Relaxed structures: Ta3TiC4

A uniaxial stress strained Ta3TiC4 along [010]. Positive strain is tensile. The atoms and the rest of the lattice relaxed, so that the only stress is the imposed one.

Ta3TiC4 (Pmmm), -1.5% uniaxial strain along [010], relaxed in PBE (VASP):
{"group": "Pmmm", "cell": {"a": 3.15, "b": 4.385, "c": 6.297}, "sites": [["C", "1e", 0, 0.5, 0], ["C", "1g", 0, 0.5, 0.5], ["C", "2s", 0.5, 0, 0.2533], ["Ta", "1a", 0, 0, 0], ["Ta", "2t", 0.5, 0.5, 0.2543], ["Ti", "1c", 0, 0, 0.5]]}

Ta3TiC4 (Pmmm), +1.5% uniaxial strain along [010], relaxed in PBE (VASP):
{"group": "Pmmm", "cell": {"a": 3.137, "b": 4.519, "c": 6.271}, "sites": [["C", "1e", 0, 0.5, 0], ["C", "1g", 0, 0.5, 0.5], ["C", "2s", 0.5, 0, 0.2534], ["Ta", "1a", 0, 0, 0], ["Ta", "2t", 0.5, 0.5, 0.2537], ["Ti", "1c", 0, 0, 0.5]]}

Ta3TiC4 (Pmmm), +3% uniaxial strain along [010], relaxed in PBE (VASP):
{"group": "Pmmm", "cell": {"a": 3.132, "b": 4.586, "c": 6.26}, "sites": [["C", "1e", 0, 0.5, 0], ["C", "1g", 0, 0.5, 0.5], ["C", "2s", 0.5, 0, 0.2534], ["Ta", "1a", 0, 0, 0], ["Ta", "2t", 0.5, 0.5, 0.2535], ["Ti", "1c", 0, 0, 0.5]]}

Ta3TiC4 (Pmmm), +3% uniaxial strain along [010], other dimensions held, relaxed in PBE (VASP):
{"group": "Pmmm", "cell": {"a": 3.144, "b": 4.586, "c": 6.281}, "sites": [["C", "1e", 0, 0.5, 0], ["C", "1g", 0, 0.5, 0.5], ["C", "2s", 0.5, 0, 0.2531], ["Ta", "1a", 0, 0, 0], ["Ta", "2t", 0.5, 0.5, 0.2536], ["Ti", "1c", 0, 0, 0.5]]}
